CdSnHg2Te4 (P4/mmm)

This crystal was built from PbHgTe2 (P4/mmm; itself made from PbTe by substitution) by replacing Pb by Sn, then making a 1 + 1 superlattice of Sn and Cd (001) planes.

How was it computed?
Structure relaxed by PBEsol in the program VASP. Also run on that structure: r2SCAN+rVV10 (VASP). Relaxed separately: the machine-learned potential SevenNet-0.

Computing times, on virtual CPUs of a shared server
Method | k-points | One run
PBEsol (VASP) | 9×9×3 | 2.4 min on 1 CPU
r2SCAN+rVV10 (VASP) | 9×9×3 | 4.9 min on 2 CPUs
SevenNet-0 | n/a | under 1 s on 1 CPU
One run is the wall time to compute the 8-atom cell from scratch, at fixed geometry with those k-points, plus any analysis of its bands, orbitals and charges, which differs between methods.

A machine-learned potential finds that this structure, once disturbed, distorts and gains at least 14 meV per atom. The density of states is a broadened average over interpolated bands, and can be 20% or more from the value at the Fermi level itself.

Where are the atoms?
The crystal is tetragonal (P4/mmm). Its primitive cell in JSON:
{"lattice_angstrom": [[4.3038, 0.0, 0.0], [0.0, 4.3038, 0.0], [0.0, 0.0, 12.0931]], "species": ["Te", "Te", "Te", "Te", "Hg", "Hg", "Cd", "Sn"], "fractional": [[0.0, 0.0, 0.0], [0.0, 0.0, 0.5], [0.5, 0.5, 0.2463], [0.5, 0.5, 0.7537], [0.0, 0.0, 0.2467], [0.0, 0.0, 0.7533], [0.5, 0.5, 0.0], [0.5, 0.5, 0.5]]}

What does the calculation predict?
Formation energy (eV/atom): PBEsol gives −0.167, SevenNet-0 gives −0.178
Volume per atom (Å³): PBEsol gives 28.00, SevenNet-0 gives 29.98
Bulk modulus (GPa): SevenNet-0 gives 42
Density of states within 0.4 eV of E_F (states/eV per atom): PBEsol gives 0.37, r2SCAN+rVV10 gives 0.32

It has no band gap in PBEsol.

What is known of its stability?
At 0 K, SevenNet-0 finds a vibration that is very soft or unstable.